Monoclinic YCr2SbO6 from first principles

The starting structure is that of YPb2SbO6 (C2/c), with Pb replaced by Cr.

Method
VASP relaxed the atoms and the lattice in PBE+U, with PBE PAW potentials (O, Cr_pv, Y_sv, Sb), a 520 eV cutoff, Gaussian smearing of 0.05 eV, U = 3.7 eV on Cr d and 5×5×3 k-points along the computed cell's own vectors. r2SCAN was run once at that geometry, with no U, from the same starting spins. Its potential for Cr has the 3p shell in the core. The spins are collinear and spin–orbit coupling is left out, so no moment has an orbital part. An atom's moment is the part within a sphere round it, so the atoms' moments needn't add up to the cell's. In a test, such moments on V to Ni lay typically 0.2 to 0.4 μB from measured ordered moments. In a test, a search of spin orders like the one below ended with antiparallel spins for three in four known antiferromagnets, and with parallel ones for seven in eight ferromagnets.

Computing times, on virtual CPUs of a shared Intel Xeon server
Method | k-points | Work | Runs | Total CPU time
PBE+U (VASP) | 5×5×3 | 1 cell of 20 atoms, relaxed | 6 | 3.1 h
r2SCAN (VASP) | 5×5×3 | 1 cell of 20 atoms, fixed geometry | 1 | 64 min
A total includes any relaxation, mostly from another method's geometry, and further runs for band edges, spin states, other properties or references, whose cells and meshes can differ.

The PBE+U formation energy is against the pure elements, each relaxed by the same method but with no U on Cr. It includes the fitted corrections of Wang et al. (2021) that the Materials Project uses: −0.687 eV for each O and −1.999 eV for each Cr. In a test on known compounds, such values lay typically 0.05 eV per atom from measured enthalpies, and over 0.18 in one case of ten. It doesn't show whether the crystal is stable against other compounds.

Structure
The crystal is monoclinic (C2/c). Its 20-atom cell in POSCAR format:
YCr2SbO6
1.0
5.0141 -2.8571 0.0197
5.0141 2.8571 0.0197
-3.1912 0 8.8504
O Cr Y Sb
12 4 2 2
Direct
0.8364 0.2994 0.0423
0.7006 0.1636 0.4577
0.1636 0.7006 0.9577
0.2994 0.8364 0.5423
0.0731 0.2522 0.8001
0.7478 0.9269 0.6999
0.9269 0.7478 0.1999
0.2522 0.0731 0.3001
0.2495 0.3993 0.5901
0.6007 0.7505 0.9099
0.7505 0.6007 0.4099
0.3993 0.2495 0.0901
0.4088 0.8812 0.1009
0.1188 0.5912 0.3991
0.5912 0.1188 0.8991
0.8812 0.4088 0.6009
0.8002 0.1998 0.25
0.1998 0.8002 0.75
0 0.5 0
0.5 0 0.5

Spin moments in μB, in the same order of atoms:
PBE+U: 0.03 −0.03 −0.03 0.03 −0.02 0.02 0.02 −0.02 0.01 −0.01 −0.01 0.01 3.72 −3.72 −3.72 3.72 0.00 0.00 0.00 0.00
r2SCAN: 0.03 −0.03 −0.03 0.03 −0.02 0.02 0.02 −0.02 0.01 −0.01 −0.01 0.01 3.69 −3.69 −3.69 3.69 0.00 0.00 0.00 0.00

Results
Property | Method and value
Net spin moment of the 20-atom cell | PBE+U gives 0.00 μB, r2SCAN gives 0.00 μB
Formation energy | PBE+U gives −2.388 eV/atom
Volume | PBE+U gives 12.70 Å³ per atom

In PBE+U the state given has antiparallel spins that cancel, and a gap at the computed k-points. Its spins started with sizes of 4 μB on Cr. The crystal was first relaxed from a start with parallel spins, and two other patterns of signs were then tried at that geometry. The lower lay 4 meV per atom of Cr below the first state, so it was relaxed in its turn and is the one given. The first had parallel spins, with a net moment of 16.00 μB for this cell. So small a difference leaves the true order open. The relaxation kept the symmetry of the atoms and their starting spins. Any distortions of under 0.02 Å were then averaged out.